Relaxed structures: V2MoRu

Films of V2MoRu with (110) faces were cut to different thicknesses. Each has the bulk's composition, and bare surfaces. The in-plane lattice was held at the bulk's, and all atoms relaxed.

The (110) surface of V2MoRu (Fm-3m), 4.2 Å film, relaxed in r2SCAN (VASP):
8
Lattice="4.2749 0 0 0 6.0457 0 0 0 15.1203" pbc="T T F"
Mo 2.137 0 6.531
V 0 1.547 6.628
Ru 2.137 3.023 6.618
V 0 4.499 6.628
Ru 0 0 8.503
V 2.137 1.476 8.493
V 2.137 4.57 8.493
Mo 0 3.023 8.589

The (110) surface of V2MoRu (Fm-3m), 4.2 Å film, relaxed in PBEsol (VASP):
8
Lattice="4.2442 0 0 0 6.0023 0 0 0 15.1203" pbc="T T F"
Mo 2.122 0 6.539
V 0 1.535 6.636
Ru 2.122 3.001 6.615
V 0 4.468 6.636
Ru 0 0 8.505
V 2.122 1.466 8.484
V 2.122 4.536 8.484
Mo 0 3.001 8.582

The (110) surface of V2MoRu (Fm-3m), 6.4 Å film, relaxed in r2SCAN (VASP):
12
Lattice="4.2749 0 0 0 6.0457 0 0 0 17.2406" pbc="T T F"
Mo 2.137 0 6.508
V 0 1.53 6.563
Ru 2.137 3.023 6.601
V 0 4.516 6.563
Ru 0 0 8.62
V 2.137 1.472 8.62
Mo 0 3.023 8.62
V 2.137 4.573 8.62
Ru 2.137 3.023 10.639
Mo 2.137 0 10.732
V 0 1.53 10.678
V 0 4.516 10.678

The (110) surface of V2MoRu (Fm-3m), 6.4 Å film, relaxed in PBEsol (VASP):
12
Lattice="4.2442 0 0 0 6.0023 0 0 0 17.2406" pbc="T T F"
Mo 2.122 0 6.518
V 0 1.515 6.581
Ru 2.122 3.001 6.609
V 0 4.487 6.581
Ru 0 0 8.62
V 2.122 1.462 8.62
Mo 0 3.001 8.62
V 2.122 4.541 8.62
Ru 2.122 3.001 10.631
Mo 2.122 0 10.722
V 0 1.515 10.66
V 0 4.487 10.66

The (110) surface of V2MoRu (Fm-3m), 8.5 Å film, relaxed in r2SCAN (VASP):
16
Lattice="4.2749 0 0 0 6.0457 0 0 0 19.361" pbc="T T F"
Mo 2.137 0 6.496
V 0 1.52 6.573
Ru 2.137 3.023 6.586
V 0 4.526 6.573
Ru 0 0 8.611
V 2.137 1.493 8.579
Mo 0 3.023 8.623
V 2.137 4.553 8.579
Mo 2.137 0 10.738
V 0 1.53 10.782
Ru 2.137 3.023 10.75
V 0 4.516 10.782
Ru 0 0 12.775
V 2.137 1.503 12.788
V 2.137 4.542 12.788
Mo 0 3.023 12.865

The (110) surface of V2MoRu (Fm-3m), 8.5 Å film, relaxed in PBEsol (VASP):
16
Lattice="4.2442 0 0 0 6.0023 0 0 0 19.361" pbc="T T F"
Mo 2.122 0 6.52
V 0 1.507 6.598
Ru 2.122 3.001 6.601
V 0 4.495 6.598
Ru 0 0 8.623
V 2.122 1.482 8.59
Mo 0 3.001 8.629
V 2.122 4.521 8.59
Mo 2.122 0 10.732
Ru 2.122 3.001 10.738
V 0 1.52 10.771
V 0 4.483 10.771
Ru 0 0 12.76
V 2.122 1.494 12.763
Mo 0 3.001 12.841
V 2.122 4.508 12.763
